Relaxed structures: ZrTiN2

In ZrTiN2, every Ti atom was replaced by Cr or Hf. Each began in the structure of ZrTiN2, and the atoms and the lattice relaxed within its symmetry.

ZrTiN2 (P4/mmm), relaxed in PBE (VASP):
{"group": "P4/mmm", "cell": {"a": 3.152, "c": 4.436}, "sites": [["N", "1b", 0, 0, 0.5], ["N", "1c", 0.5, 0.5, 0], ["Ti", "1d", 0.5, 0.5, 0.5], ["Zr", "1a", 0, 0, 0]]}

ZrCrN2 (P4/mmm), spin-polarized, relaxed in PBE (VASP):
{"group": "P4/mmm", "cell": {"a": 3.145, "c": 4.406}, "sites": [["Cr", "1d", 0.5, 0.5, 0.5], ["N", "1b", 0, 0, 0.5], ["N", "1c", 0.5, 0.5, 0], ["Zr", "1a", 0, 0, 0]]}

ZrCrN2 (P4/mmm), spin-polarized, relaxed in r2SCAN (VASP):
{"group": "P4/mmm", "cell": {"a": 3.146, "c": 4.414}, "sites": [["Cr", "1d", 0.5, 0.5, 0.5], ["N", "1b", 0, 0, 0.5], ["N", "1c", 0.5, 0.5, 0], ["Zr", "1a", 0, 0, 0]]}

ZrHfN2 (P4/mmm), relaxed in PBE (VASP):
{"group": "P4/mmm", "cell": {"a": 3.229, "c": 4.563}, "sites": [["Hf", "1d", 0.5, 0.5, 0.5], ["N", "1b", 0, 0, 0.5], ["N", "1c", 0.5, 0.5, 0], ["Zr", "1a", 0, 0, 0]]}

ZrCrN2 (P4/mmm), held on the lattice of ZrTiN2, spin-polarized, relaxed in PBE (VASP):
{"group": "P4/mmm", "cell": {"a": 3.152, "c": 4.436}, "sites": [["Cr", "1d", 0.5, 0.5, 0.5], ["N", "1b", 0, 0, 0.5], ["N", "1c", 0.5, 0.5, 0], ["Zr", "1a", 0, 0, 0]]}

ZrCrN2 (P4/mmm), held on the lattice of ZrTiN2, spin-polarized, relaxed in r2SCAN (VASP):
{"group": "P4/mmm", "cell": {"a": 3.145, "c": 4.428}, "sites": [["Cr", "1d", 0.5, 0.5, 0.5], ["N", "1b", 0, 0, 0.5], ["N", "1c", 0.5, 0.5, 0], ["Zr", "1a", 0, 0, 0]]}
